Relaxed structures: Al2TaNbN4O2

One point defect at a time was put into Al2TaNbN4O2: N vacancy (site 4 of 4); Al vacancy (site 1 of 2). The perfect cell has 30 atoms. Its lattice was held, and the atoms relaxed.

Al2TaNbN4O2 (P1), relaxed in PBE:
30
Lattice="-4.9299 -3.0575 5.4078 5.0183 -3.0499 5.4949 0.0512 6.1078 5.4515" pbc="T T T"
O -0.032 1.187 1.275
O -0.004 -1.178 3.986
Nb 1.825 -0.955 4.21
Al -1.739 -0.864 4.19
N -2.185 -0.707 5.997
N 2.315 -0.762 6.105
O 0.014 1.187 6.726
Ta -3.132 -2.105 6.896
Al -1.716 0.857 6.908
Ta 1.844 0.952 6.939
Al 3.255 -2.193 6.951
N -2.166 0.703 8.723
N -2.63 -2.291 8.784
N 2.806 -2.347 8.766
N 2.346 0.767 8.828
N -2.626 3.817 8.785
N 2.81 3.761 8.766
O 0.043 -1.178 9.438
Al -1.692 -0.864 9.641
Nb -3.101 2.096 9.618
Nb 1.871 -0.954 9.662
Al 3.284 2.194 9.685
N -2.139 -0.707 11.449
N -2.61 2.288 11.513
N 2.838 2.351 11.492
N 2.362 -0.762 11.556
O 0.061 1.188 12.177
Al -1.67 0.857 12.359
Ta 1.891 0.953 12.391
O 0.09 -1.178 14.889

A neutral N vacancy (site 4 of 4) in Al2TaNbN4O2 (P1), 30-atom cell, spin-polarized, relaxed in PBE:
29
Lattice="-4.9299 -3.0575 5.4078 5.0183 -3.0499 5.4949 0.0512 6.1078 5.4515" pbc="T T T"
O -0.084 1.191 1.408
O -0.059 -1.035 3.954
Nb 1.791 -0.949 4.184
Al -1.804 -0.765 4.189
N -2.216 -0.706 6.022
N 2.298 -0.767 6.065
O 0.045 1.17 6.75
Ta -3.164 -2.109 6.912
Al -1.699 0.869 6.902
Ta 1.879 0.932 6.945
Al 3.187 -2.172 7.02
N -2.125 0.719 8.735
N -2.588 -2.3 8.771
N 2.417 0.708 8.831
N 2.746 3.728 8.752
N -2.643 3.872 8.778
O 0.1 -1.28 9.4
Nb 1.908 -1.042 9.61
Al -1.654 -0.873 9.629
Nb -3.079 2.123 9.611
Al 3.288 2.187 9.694
N -2.105 -0.729 11.433
N 2.409 -0.76 11.515
N -2.629 2.288 11.513
N 2.821 2.369 11.512
O 0.051 1.164 12.181
Al -1.682 0.842 12.353
Ta 1.89 0.929 12.366
O 0.107 -1.142 14.902

A neutral Al vacancy (site 1 of 2) in Al2TaNbN4O2 (P1), 30-atom cell, spin-polarized, relaxed in PBE:
29
Lattice="-4.9299 -3.0575 5.4078 5.0183 -3.0499 5.4949 0.0512 6.1078 5.4515" pbc="T T T"
O -0.045 1.249 1.233
O 0.166 -1.394 3.869
Nb 1.842 -1.02 4.197
N 2.276 -0.747 6.136
N -2.185 -0.613 6.242
O 0.073 1.311 6.7
Al 3.262 -2.165 6.925
Ta -3.16 -2.119 6.912
Al -1.634 1.015 6.921
Ta 1.873 0.969 6.933
N -2.106 0.716 8.699
N 2.94 3.696 8.731
N -2.7 -2.296 8.79
N 2.866 -2.158 8.75
N -2.931 3.736 8.788
N 2.316 0.779 8.852
O 0.012 -1.277 9.393
Al -1.716 -0.889 9.589
O 4.997 1.648 9.624
Nb -3.148 2.074 9.626
Nb 1.806 -0.924 9.694
Al 3.311 2.146 9.725
N -2.095 -0.718 11.408
N -2.601 2.298 11.541
N 2.837 2.391 11.512
N 2.376 -0.706 11.57
O 0.051 1.211 12.022
Al -1.648 0.846 12.309
Ta 1.848 0.98 12.415
